Relaxed structures: MgZn3O4

Films of MgZn3O4 with (010) faces were cut to different thicknesses. Each has the bulk's composition, and bare surfaces. Indices refer to the conventional cell of the ordered crystal (Amm2). On the tetragonal axes of the simpler crystal in which Mg and Zn aren't told apart, (010) is of the type {110}. The in-plane lattice was held at the bulk's, and all atoms relaxed.

The (010) surface of MgZn3O4 (Amm2), 3.8 Å film, relaxed in LDA (VASP) (doubtful: the cell's symmetry or starting geometry may have kept it from a lower structure):
8
Lattice="7.693 0 0 0 3.2311 0 0 0 15.8189" pbc="T T F"
O 0.034 0 6.59
Zn 3.833 1.616 6.563
Zn 1.318 0 7.909
Mg 6.346 0 7.909
O 2.479 1.616 7.909
O 5.203 1.616 7.909
O 0.034 0 9.229
Zn 3.833 1.616 9.256

The (010) surface of MgZn3O4 (Amm2), 7.7 Å film, relaxed in LDA (VASP) (doubtful: the cell's symmetry or starting geometry may have kept it from a lower structure):
16
Lattice="7.693 0 0 0 3.2311 0 0 0 19.6687" pbc="T T F"
O 0.016 0 6.435
Zn 3.815 1.616 6.698
Zn 1.342 0 7.693
Mg 6.368 0 7.785
O 5.253 1.616 7.898
O 2.418 1.616 7.956
O 7.687 0 9.287
Zn 3.874 1.616 9.402
Zn 0.027 1.616 10.267
O 3.84 0 10.382
O 6.265 1.616 11.713
O 1.406 1.616 11.77
Mg 2.521 0 11.883
Zn 5.189 0 11.976
Zn 7.661 1.616 12.971
O 3.863 0 13.233

The (010) surface of MgZn3O4 (Amm2), 11.5 Å film, relaxed in LDA (VASP) (doubtful: the cell's symmetry or starting geometry may have kept it from a lower structure):
24
Lattice="7.693 0 0 0 3.2311 0 0 0 23.5186" pbc="T T F"
O 7.675 0 6.453
Zn 3.844 1.616 6.668
Zn 1.32 0 7.705
Mg 6.367 0 7.837
O 2.421 1.616 7.911
O 5.248 1.616 7.914
O 0.003 0 9.311
Zn 3.84 1.616 9.356
Zn 0.032 1.616 10.342
O 3.842 0 10.36
Mg 2.442 0 11.759
Zn 5.283 0 11.759
O 1.422 1.616 11.759
O 6.294 1.616 11.759
O 3.842 0 13.158
Zn 0.032 1.616 13.177
O 0.003 0 14.207
Zn 3.84 1.616 14.163
O 2.421 1.616 15.607
O 5.248 1.616 15.605
Mg 6.367 0 15.682
Zn 1.32 0 15.813
Zn 3.844 1.616 16.851
O 7.675 0 17.065
